Relaxed structures: Ca3P2O8

One point defect at a time was put into Ca3P2O8: O vacancy (2-fold site); Ca vacancy (10-fold site). The perfect cell has 52 atoms. Its lattice was held, and the atoms relaxed.

A neutral O vacancy (2-fold site) in Ca3P2O8 (R-3m), 52-atom cell, relaxed in PBEsol (VASP):
{"group": "R3m", "cell": {"a": 10.473, "c": 18.579}, "sites": [["Ca", "3a", 0, 0, 0.0009], ["Ca", "3a", 0, 0, 0.2035], ["Ca", "3a", 0, 0, 0.7976], ["Ca", "9b", 0.1667, 0.3333, 0.5361], ["Ca", "9b", 0.1711, 0.3421, 0.1295], ["Ca", "9b", 0.1711, 0.3422, 0.3346], ["O", "3a", 0, 0, 0.6762], ["O", "9b", 0.0029, 0.5015, 0.3236], ["O", "9b", 0.0054, 0.5027, 0.6778], ["O", "9b", 0.0805, 0.1611, 0.4287], ["O", "9b", 0.0863, 0.1726, 0.8996], ["O", "9b", 0.1612, 0.0806, 0.5657], ["O", "9b", 0.1717, 0.0858, 0.1004], ["O", "18c", 0.0056, 0.2526, 0.7679], ["O", "18c", 0.0878, 0.4166, 0.9019], ["P", "3a", 0, 0, 0.3927], ["P", "3a", 0, 0, 0.5935], ["P", "9b", 0.0001, 0.5001, 0.5956], ["P", "9b", 0.1669, 0.3338, 0.7396]]}

A neutral Ca vacancy (10-fold site) in Ca3P2O8 (R-3m), 52-atom cell, spin-polarized, relaxed in PBEsol (VASP):
{"group": "R3m", "cell": {"a": 10.473, "c": 18.579}, "sites": [["Ca", "3a", 0, 0, 0.7989], ["Ca", "3a", 0, 0, 0.9994], ["Ca", "9b", 0.0068, 0.5034, 0.9992], ["Ca", "9b", 0.0087, 0.5043, 0.2004], ["Ca", "9b", 0.0475, 0.5238, 0.8021], ["O", "3a", 0, 0, 0.3243], ["O", "3a", 0, 0, 0.6777], ["O", "9b", 0.0005, 0.5002, 0.6789], ["O", "9b", 0.013, 0.5065, 0.3204], ["O", "9b", 0.0807, 0.1614, 0.4339], ["O", "9b", 0.0842, 0.1685, 0.9017], ["O", "9b", 0.1611, 0.0805, 0.5668], ["O", "9b", 0.1771, 0.0885, 0.0942], ["O", "18c", 0.004, 0.2488, 0.766], ["O", "18c", 0.0779, 0.4033, 0.9015], ["P", "3a", 0, 0, 0.4074], ["P", "3a", 0, 0, 0.595], ["P", "9b", 0.0029, 0.5014, 0.5961], ["P", "9b", 0.0069, 0.5034, 0.4026]]}
